Relaxed structures: Rb2CrBr4

In Rb2CrBr4, every Cr atom was replaced by Mn, Fe or Cd. Each began in the structure of Rb2CrBr4, and the atoms and the lattice relaxed within its symmetry.

Rb2MnBr4 (I4/mmm), spin-polarized, not the ground state, relaxed in r2SCAN:
{"group": "I4/mmm", "cell": {"a": 5.345, "c": 17.0}, "sites": [["Br", "4c", 0, 0.5, 0], ["Br", "4e", 0, 0, 0.1578], ["Mn", "2a", 0, 0, 0], ["Rb", "4e", 0, 0, 0.3596]]}

Rb2FeBr4 (I4/mmm), spin-polarized, not the ground state, relaxed in PBEsol:
{"group": "I4/mmm", "cell": {"a": 5.141, "c": 16.801}, "sites": [["Br", "4c", 0, 0.5, 0], ["Br", "4e", 0, 0, 0.1556], ["Fe", "2a", 0, 0, 0], ["Rb", "4e", 0, 0, 0.3588]]}

Rb2FeBr4 (I4/mmm), spin-polarized, not the ground state, relaxed in HSE06:
{"group": "I4/mmm", "cell": {"a": 5.377, "c": 16.783}, "sites": [["Br", "4c", 0, 0.5, 0], ["Br", "4e", 0, 0, 0.1546], ["Fe", "2a", 0, 0, 0], ["Rb", "4e", 0, 0, 0.3624]]}

Rb2CdBr4 (I4/mmm), unstable to distortion according to a learned potential, relaxed in PBEsol:
{"group": "I4/mmm", "cell": {"a": 5.476, "c": 16.748}, "sites": [["Br", "4c", 0, 0.5, 0], ["Br", "4e", 0, 0, 0.1616], ["Cd", "2a", 0, 0, 0], ["Rb", "4e", 0, 0, 0.3628]]}

Rb2CdBr4 (I4/mmm), unstable to distortion according to a learned potential, relaxed in HSE06:
{"group": "I4/mmm", "cell": {"a": 5.569, "c": 17.019}, "sites": [["Br", "4c", 0, 0.5, 0], ["Br", "4e", 0, 0, 0.1603], ["Cd", "2a", 0, 0, 0], ["Rb", "4e", 0, 0, 0.3621]]}

Rb2CdBr4 (I4/mmm), held on the lattice of Rb2CrBr4, relaxed in r2SCAN:
{"group": "I4/mmm", "cell": {"a": 5.332, "c": 16.719}, "sites": [["Br", "4c", 0, 0.5, 0], ["Br", "4e", 0, 0, 0.1646], ["Cd", "2a", 0, 0, 0], ["Rb", "4e", 0, 0, 0.3606]]}

Rb2CdBr4 (I4/mmm), held on the lattice of Rb2CrBr4, relaxed in PBEsol:
{"group": "I4/mmm", "cell": {"a": 5.24, "c": 16.537}, "sites": [["Br", "4c", 0, 0.5, 0], ["Br", "4e", 0, 0, 0.1652], ["Cd", "2a", 0, 0, 0], ["Rb", "4e", 0, 0, 0.3604]]}

Rb2CdBr4 (I4/mmm), held on the lattice of Rb2CrBr4, relaxed in HSE06:
{"group": "I4/mmm", "cell": {"a": 5.461, "c": 16.602}, "sites": [["Br", "4c", 0, 0.5, 0], ["Br", "4e", 0, 0, 0.1636], ["Cd", "2a", 0, 0, 0], ["Rb", "4e", 0, 0, 0.3619]]}
